Relaxed structures: Ga2Al4P3As3

In Ga2Al4P3As3, one Al atom in 16 (site 4 of 4) was replaced by Be, Mg or Hg. All runs used one cell of 48 atoms, in which the atoms and the lattice relaxed.

Ga2Al4P3As3 (P3m1), relaxed in r2SCAN+D4:
{"group": "P3m1", "cell": {"a": 3.916, "c": 19.347}, "sites": [["Al", "1a", 0, 0, 0.496], ["Al", "1a", 0, 0, 0.8293], ["Al", "1c", "2/3", "1/3", 0.0006], ["Al", "1c", "2/3", "1/3", 0.3338], ["As", "1a", 0, 0, 0.0447], ["As", "1c", "2/3", "1/3", 0.5404], ["As", "1c", "2/3", "1/3", 0.8739], ["Ga", "1a", 0, 0, 0.1713], ["Ga", "1c", "2/3", "1/3", 0.6669], ["P", "1a", 0, 0, 0.3734], ["P", "1a", 0, 0, 0.7066], ["P", "1c", "2/3", "1/3", 0.211]]}

Ga2Al4P3As3 (P3m1), relaxed in HISS:
{"group": "P3m1", "cell": {"a": 3.914, "c": 19.334}, "sites": [["Al", "1a", 0, 0, 0.1708], ["Al", "1a", 0, 0, 0.504], ["Al", "1c", "2/3", "1/3", 0.6662], ["Al", "1c", "2/3", "1/3", 0.9993], ["As", "1a", 0, 0, 0.9552], ["As", "1c", "2/3", "1/3", 0.1262], ["As", "1c", "2/3", "1/3", 0.4596], ["Ga", "1a", 0, 0, 0.8285], ["Ga", "1c", "2/3", "1/3", 0.333], ["P", "1a", 0, 0, 0.2935], ["P", "1a", 0, 0, 0.6267], ["P", "1c", "2/3", "1/3", 0.789]]}

Ga2Al4P3As3 (P3m1), relaxed in HSE06:
{"group": "P3m1", "cell": {"a": 3.934, "c": 19.416}, "sites": [["Al", "1a", 0, 0, 0.1708], ["Al", "1a", 0, 0, 0.5042], ["Al", "1c", "2/3", "1/3", 0.666], ["Al", "1c", "2/3", "1/3", 0.9994], ["As", "1a", 0, 0, 0.9553], ["As", "1c", "2/3", "1/3", 0.1262], ["As", "1c", "2/3", "1/3", 0.4599], ["Ga", "1a", 0, 0, 0.8284], ["Ga", "1c", "2/3", "1/3", 0.3329], ["P", "1a", 0, 0, 0.2933], ["P", "1a", 0, 0, 0.6268], ["P", "1c", "2/3", "1/3", 0.7887]]}

Be substituting for Al (site 4 of 4) in Ga2Al4P3As3 (P3m1), 1 in 16, relaxed in r2SCAN:
{"group": "P3m1", "cell": {"a": 7.822, "c": 19.385}, "sites": [["Al", "1a", 0, 0, 0.0007], ["Al", "1c", "2/3", "1/3", 0.4941], ["Al", "1c", "2/3", "1/3", 0.8287], ["Al", "3d", 0.0003, 0.5002, 0.0014], ["Al", "3d", 0.0047, 0.5024, 0.3358], ["Al", "3d", 0.1657, 0.3313, 0.4913], ["Al", "3d", 0.1669, 0.3337, 0.8289], ["As", "1a", 0, 0, 0.5403], ["As", "1a", 0, 0, 0.8739], ["As", "1c", "2/3", "1/3", 0.0463], ["As", "3d", 0.0017, 0.5009, 0.5393], ["As", "3d", 0.1662, 0.3325, 0.0465], ["As", "3d", 0.5001, 0.0001, 0.8745], ["Be", "1a", 0, 0, 0.3333], ["Ga", "1a", 0, 0, 0.6661], ["Ga", "1c", "2/3", "1/3", 0.1739], ["Ga", "3d", 0.0004, 0.5002, 0.6655], ["Ga", "3d", 0.1639, 0.3277, 0.1743], ["P", "1a", 0, 0, 0.2182], ["P", "1c", "2/3", "1/3", 0.3726], ["P", "1c", "2/3", "1/3", 0.7059], ["P", "3d", 0.0008, 0.5004, 0.212], ["P", "3d", 0.1588, 0.3175, 0.3703], ["P", "3d", 0.1668, 0.3336, 0.7062]]}

Be substituting for Al (site 4 of 4) in Ga2Al4P3As3 (P3m1), 1 in 16, relaxed in PBEsol:
{"group": "P3m1", "cell": {"a": 7.806, "c": 19.347}, "sites": [["Al", "1a", 0, 0, 0.0006], ["Al", "1c", "2/3", "1/3", 0.4937], ["Al", "1c", "2/3", "1/3", 0.8283], ["Al", "3d", 0.0003, 0.5002, 0.0017], ["Al", "3d", 0.0053, 0.5026, 0.336], ["Al", "3d", 0.1655, 0.3309, 0.4907], ["Al", "3d", 0.167, 0.334, 0.8285], ["As", "1a", 0, 0, 0.5404], ["As", "1a", 0, 0, 0.8738], ["As", "1c", "2/3", "1/3", 0.047], ["As", "3d", 0.0021, 0.5011, 0.539], ["As", "3d", 0.1661, 0.3322, 0.0472], ["As", "3d", 0.5001, 0.0003, 0.8746], ["Be", "1a", 0, 0, 0.3334], ["Ga", "1a", 0, 0, 0.6662], ["Ga", "1c", "2/3", "1/3", 0.1746], ["Ga", "3d", 0.0005, 0.5002, 0.6654], ["Ga", "3d", 0.1637, 0.3274, 0.175], ["P", "1a", 0, 0, 0.2191], ["P", "1c", "2/3", "1/3", 0.3721], ["P", "1c", "2/3", "1/3", 0.7054], ["P", "3d", 0.0011, 0.5005, 0.2122], ["P", "3d", 0.1575, 0.315, 0.3695], ["P", "3d", 0.1668, 0.3337, 0.7058]]}

Be substituting for Al (site 4 of 4) in Ga2Al4P3As3 (P3m1), 1 in 16, relaxed in r2SCAN+D4:
{"group": "P3m1", "cell": {"a": 7.793, "c": 19.318}, "sites": [["Al", "1a", 0, 0, 0.0006], ["Al", "1c", "2/3", "1/3", 0.494], ["Al", "1c", "2/3", "1/3", 0.8287], ["Al", "3d", 0.0003, 0.5002, 0.0014], ["Al", "3d", 0.0048, 0.5024, 0.3358], ["Al", "3d", 0.1656, 0.3313, 0.4913], ["Al", "3d", 0.1669, 0.3338, 0.8288], ["As", "1a", 0, 0, 0.5403], ["As", "1a", 0, 0, 0.8739], ["As", "1c", "2/3", "1/3", 0.0464], ["As", "3d", 0.0018, 0.5009, 0.5392], ["As", "3d", 0.1662, 0.3324, 0.0467], ["As", "3d", 0.5001, 0.0001, 0.8745], ["Be", "1a", 0, 0, 0.3334], ["Ga", "1a", 0, 0, 0.6661], ["Ga", "1c", "2/3", "1/3", 0.174], ["Ga", "3d", 0.0004, 0.5002, 0.6655], ["Ga", "3d", 0.1638, 0.3277, 0.1744], ["P", "1a", 0, 0, 0.2183], ["P", "1c", "2/3", "1/3", 0.3725], ["P", "1c", "2/3", "1/3", 0.7058], ["P", "3d", 0.0009, 0.5005, 0.212], ["P", "3d", 0.1585, 0.3171, 0.3701], ["P", "3d", 0.1668, 0.3336, 0.7062]]}

Be substituting for Al (site 4 of 4) in Ga2Al4P3As3 (P3m1), 1 in 16, relaxed in HSE06:
{"group": "P3m1", "cell": {"a": 7.825, "c": 19.409}, "sites": [["Al", "1a", 0, 0, 0.0006], ["Al", "1c", "2/3", "1/3", 0.4937], ["Al", "1c", "2/3", "1/3", 0.8286], ["Al", "3d", 0.0003, 0.5002, 0.0014], ["Al", "3d", 0.0048, 0.5024, 0.3356], ["Al", "3d", 0.1656, 0.3312, 0.4909], ["Al", "3d", 0.1669, 0.3338, 0.8287], ["As", "1a", 0, 0, 0.5403], ["As", "1a", 0, 0, 0.874], ["As", "1c", "2/3", "1/3", 0.0464], ["As", "3d", 0.0018, 0.5009, 0.5391], ["As", "3d", 0.1662, 0.3324, 0.0467], ["As", "3d", 0.5001, 0.0001, 0.8746], ["Be", "1a", 0, 0, 0.3327], ["Ga", "1a", 0, 0, 0.6662], ["Ga", "1c", "2/3", "1/3", 0.1739], ["Ga", "3d", 0.0004, 0.5002, 0.6656], ["Ga", "3d", 0.1638, 0.3276, 0.1744], ["P", "1a", 0, 0, 0.2189], ["P", "1c", "2/3", "1/3", 0.3726], ["P", "1c", "2/3", "1/3", 0.7061], ["P", "3d", 0.0008, 0.5004, 0.2125], ["P", "3d", 0.1584, 0.3168, 0.3702], ["P", "3d", 0.1668, 0.3336, 0.7064]]}

Mg substituting for Al (site 4 of 4) in Ga2Al4P3As3 (P3m1), 1 in 16, relaxed in r2SCAN:
{"group": "P3m1", "cell": {"a": 7.866, "c": 19.512}, "sites": [["Al", "1a", 0, 0, 0.0007], ["Al", "1c", "2/3", "1/3", 0.4949], ["Al", "1c", "2/3", "1/3", 0.8288], ["Al", "3d", 0.0038, 0.5019, 0.3349], ["Al", "3d", 0.1663, 0.3327, 0.8288], ["Al", "3d", 0.1686, 0.3371, 0.4953], ["Al", "3d", 0.5003, 0.0006, 0.9995], ["As", "1a", 0, 0, 0.54], ["As", "1a", 0, 0, 0.8742], ["As", "1c", "2/3", "1/3", 0.0453], ["As", "3d", 0.1676, 0.3352, 0.0438], ["As", "3d", 0.5, 0.0001, 0.8734], ["As", "3d", 0.5007, 0.0014, 0.542], ["Ga", "1a", 0, 0, 0.6658], ["Ga", "1c", "2/3", "1/3", 0.1727], ["Ga", "3d", 0.1659, 0.3319, 0.1706], ["Ga", "3d", 0.5003, 0.0006, 0.6674], ["Mg", "1a", 0, 0, 0.3339], ["P", "1a", 0, 0, 0.2061], ["P", "1c", "2/3", "1/3", 0.3731], ["P", "1c", "2/3", "1/3", 0.7073], ["P", "3d", 0.0011, 0.5006, 0.2113], ["P", "3d", 0.1664, 0.3328, 0.7068], ["P", "3d", 0.1726, 0.3451, 0.3758]]}

Mg substituting for Al (site 4 of 4) in Ga2Al4P3As3 (P3m1), 1 in 16, relaxed in PBEsol:
{"group": "P3m1", "cell": {"a": 7.858, "c": 19.454}, "sites": [["Al", "1a", 0, 0, 0.0013], ["Al", "1c", "2/3", "1/3", 0.4946], ["Al", "1c", "2/3", "1/3", 0.8287], ["Al", "3d", 0.0041, 0.502, 0.3352], ["Al", "3d", 0.1662, 0.3324, 0.8286], ["Al", "3d", 0.1685, 0.3371, 0.4951], ["Al", "3d", 0.5004, 0.0008, 0.9997], ["As", "1a", 0, 0, 0.5398], ["As", "1a", 0, 0, 0.8745], ["As", "1c", "2/3", "1/3", 0.0458], ["As", "3d", 0.1677, 0.3354, 0.0442], ["As", "3d", 0.5, 0, 0.8733], ["As", "3d", 0.5007, 0.0014, 0.5419], ["Ga", "1a", 0, 0, 0.6657], ["Ga", "1c", "2/3", "1/3", 0.1734], ["Ga", "3d", 0.1661, 0.3323, 0.1711], ["Ga", "3d", 0.5003, 0.0005, 0.6675], ["Mg", "1a", 0, 0, 0.334], ["P", "1a", 0, 0, 0.2058], ["P", "1c", "2/3", "1/3", 0.3725], ["P", "1c", "2/3", "1/3", 0.7068], ["P", "3d", 0.0012, 0.5006, 0.2114], ["P", "3d", 0.1663, 0.3327, 0.7064], ["P", "3d", 0.1721, 0.3442, 0.3753]]}

Mg substituting for Al (site 4 of 4) in Ga2Al4P3As3 (P3m1), 1 in 16, relaxed in r2SCAN+D4:
{"group": "P3m1", "cell": {"a": 7.835, "c": 19.457}, "sites": [["Al", "1a", 0, 0, 0.0007], ["Al", "1c", "2/3", "1/3", 0.4948], ["Al", "1c", "2/3", "1/3", 0.8287], ["Al", "3d", 0.0036, 0.5018, 0.3349], ["Al", "3d", 0.1663, 0.3326, 0.8286], ["Al", "3d", 0.1686, 0.3371, 0.4953], ["Al", "3d", 0.5003, 0.0006, 0.9994], ["As", "1a", 0, 0, 0.5401], ["As", "1a", 0, 0, 0.8743], ["As", "1c", "2/3", "1/3", 0.0454], ["As", "3d", 0.1676, 0.3352, 0.044], ["As", "3d", 0.5, 0.0001, 0.8735], ["As", "3d", 0.5007, 0.0015, 0.5421], ["Ga", "1a", 0, 0, 0.6658], ["Ga", "1c", "2/3", "1/3", 0.1727], ["Ga", "3d", 0.1659, 0.3319, 0.1707], ["Ga", "3d", 0.5003, 0.0006, 0.6674], ["Mg", "1a", 0, 0, 0.3338], ["P", "1a", 0, 0, 0.2062], ["P", "1c", "2/3", "1/3", 0.3731], ["P", "1c", "2/3", "1/3", 0.7073], ["P", "3d", 0.0011, 0.5006, 0.2113], ["P", "3d", 0.1664, 0.3328, 0.7068], ["P", "3d", 0.1725, 0.3449, 0.3758]]}

Mg substituting for Al (site 4 of 4) in Ga2Al4P3As3 (P3m1), 1 in 16, relaxed in HSE06:
{"group": "P3m1", "cell": {"a": 7.875, "c": 19.516}, "sites": [["Al", "1a", 0, 0, 0.0009], ["Al", "1c", "2/3", "1/3", 0.4945], ["Al", "1c", "2/3", "1/3", 0.829], ["Al", "3d", 0.0037, 0.5019, 0.3347], ["Al", "3d", 0.1663, 0.3326, 0.8289], ["Al", "3d", 0.1687, 0.3375, 0.4949], ["Al", "3d", 0.5003, 0.0006, 0.9996], ["As", "1a", 0, 0, 0.5398], ["As", "1a", 0, 0, 0.8743], ["As", "1c", "2/3", "1/3", 0.0452], ["As", "3d", 0.1676, 0.3352, 0.0438], ["As", "3d", 0.5, 0.0001, 0.8734], ["As", "3d", 0.5008, 0.0016, 0.5419], ["Ga", "1a", 0, 0, 0.666], ["Ga", "1c", "2/3", "1/3", 0.1728], ["Ga", "3d", 0.1659, 0.3319, 0.1707], ["Ga", "3d", 0.5003, 0.0006, 0.6677], ["Mg", "1a", 0, 0, 0.3339], ["P", "1a", 0, 0, 0.2064], ["P", "1c", "2/3", "1/3", 0.3729], ["P", "1c", "2/3", "1/3", 0.7075], ["P", "3d", 0.0011, 0.5006, 0.2114], ["P", "3d", 0.1664, 0.3327, 0.7069], ["P", "3d", 0.1727, 0.3453, 0.3756]]}

Hg substituting for Al (site 4 of 4) in Ga2Al4P3As3 (P3m1), 1 in 16, spin-polarized, relaxed in r2SCAN:
{"group": "P3m1", "cell": {"a": 7.866, "c": 19.528}, "sites": [["Al", "1a", 0, 0, 0.0007], ["Al", "1c", "2/3", "1/3", 0.496], ["Al", "1c", "2/3", "1/3", 0.8294], ["Al", "3d", 0.0008, 0.5004, 0.3337], ["Al", "3d", 0.1663, 0.3326, 0.8292], ["Al", "3d", 0.1688, 0.3375, 0.4972], ["Al", "3d", 0.5004, 0.0007, 0.9994], ["As", "1a", 0, 0, 0.54], ["As", "1a", 0, 0, 0.8743], ["As", "1c", "2/3", "1/3", 0.0446], ["As", "3d", 0, 0.5, 0.8734], ["As", "3d", 0.1677, 0.3354, 0.0432], ["As", "3d", 0.501, 0.002, 0.5427], ["Ga", "1a", 0, 0, 0.6662], ["Ga", "1c", "2/3", "1/3", 0.1713], ["Ga", "3d", 0.1671, 0.3343, 0.1693], ["Ga", "3d", 0.5004, 0.0007, 0.6682], ["Hg", "1a", 0, 0, 0.3306], ["P", "1a", 0, 0, 0.2034], ["P", "1c", "2/3", "1/3", 0.3737], ["P", "1c", "2/3", "1/3", 0.7079], ["P", "3d", 0.0005, 0.5003, 0.2109], ["P", "3d", 0.1663, 0.3326, 0.7072], ["P", "3d", 0.1747, 0.3494, 0.377]]}

Hg substituting for Al (site 4 of 4) in Ga2Al4P3As3 (P3m1), 1 in 16, spin-polarized, relaxed in PBEsol:
{"group": "P3m1", "cell": {"a": 7.85, "c": 19.496}, "sites": [["Al", "1a", 0, 0, 0.0011], ["Al", "1c", "2/3", "1/3", 0.4954], ["Al", "1c", "2/3", "1/3", 0.829], ["Al", "3d", 0.0014, 0.5007, 0.3339], ["Al", "3d", 0.1662, 0.3323, 0.8288], ["Al", "3d", 0.1688, 0.3377, 0.4966], ["Al", "3d", 0.5005, 0.0009, 0.9994], ["As", "1a", 0, 0, 0.5399], ["As", "1a", 0, 0, 0.8746], ["As", "1c", "2/3", "1/3", 0.0452], ["As", "3d", 0.0001, 0.5001, 0.8734], ["As", "3d", 0.1678, 0.3356, 0.0438], ["As", "3d", 0.501, 0.0021, 0.5427], ["Ga", "1a", 0, 0, 0.6659], ["Ga", "1c", "2/3", "1/3", 0.172], ["Ga", "3d", 0.167, 0.3341, 0.1699], ["Ga", "3d", 0.5003, 0.0007, 0.6682], ["Hg", "1a", 0, 0, 0.3311], ["P", "1a", 0, 0, 0.2042], ["P", "1c", "2/3", "1/3", 0.3733], ["P", "1c", "2/3", "1/3", 0.7075], ["P", "3d", 0.0006, 0.5003, 0.211], ["P", "3d", 0.1662, 0.3324, 0.7068], ["P", "3d", 0.1736, 0.3473, 0.3765]]}

Hg substituting for Al (site 4 of 4) in Ga2Al4P3As3 (P3m1), 1 in 16, spin-polarized, relaxed in r2SCAN+D4:
{"group": "P3m1", "cell": {"a": 7.838, "c": 19.464}, "sites": [["Al", "1a", 0, 0, 0.0008], ["Al", "1c", "2/3", "1/3", 0.4959], ["Al", "1c", "2/3", "1/3", 0.8294], ["Al", "3d", 0.0007, 0.5003, 0.3336], ["Al", "3d", 0.1663, 0.3325, 0.8292], ["Al", "3d", 0.1688, 0.3375, 0.4972], ["Al", "3d", 0.5004, 0.0008, 0.9994], ["As", "1a", 0, 0, 0.5401], ["As", "1a", 0, 0, 0.8744], ["As", "1c", "2/3", "1/3", 0.0447], ["As", "3d", 0, 0.5, 0.8734], ["As", "3d", 0.1677, 0.3355, 0.0433], ["As", "3d", 0.501, 0.002, 0.5427], ["Ga", "1a", 0, 0, 0.6662], ["Ga", "1c", "2/3", "1/3", 0.1714], ["Ga", "3d", 0.1672, 0.3344, 0.1693], ["Ga", "3d", 0.5004, 0.0007, 0.6682], ["Hg", "1a", 0, 0, 0.3306], ["P", "1a", 0, 0, 0.2034], ["P", "1c", "2/3", "1/3", 0.3736], ["P", "1c", "2/3", "1/3", 0.7078], ["P", "3d", 0.0005, 0.5003, 0.2108], ["P", "3d", 0.1663, 0.3326, 0.7071], ["P", "3d", 0.1747, 0.3493, 0.377]]}
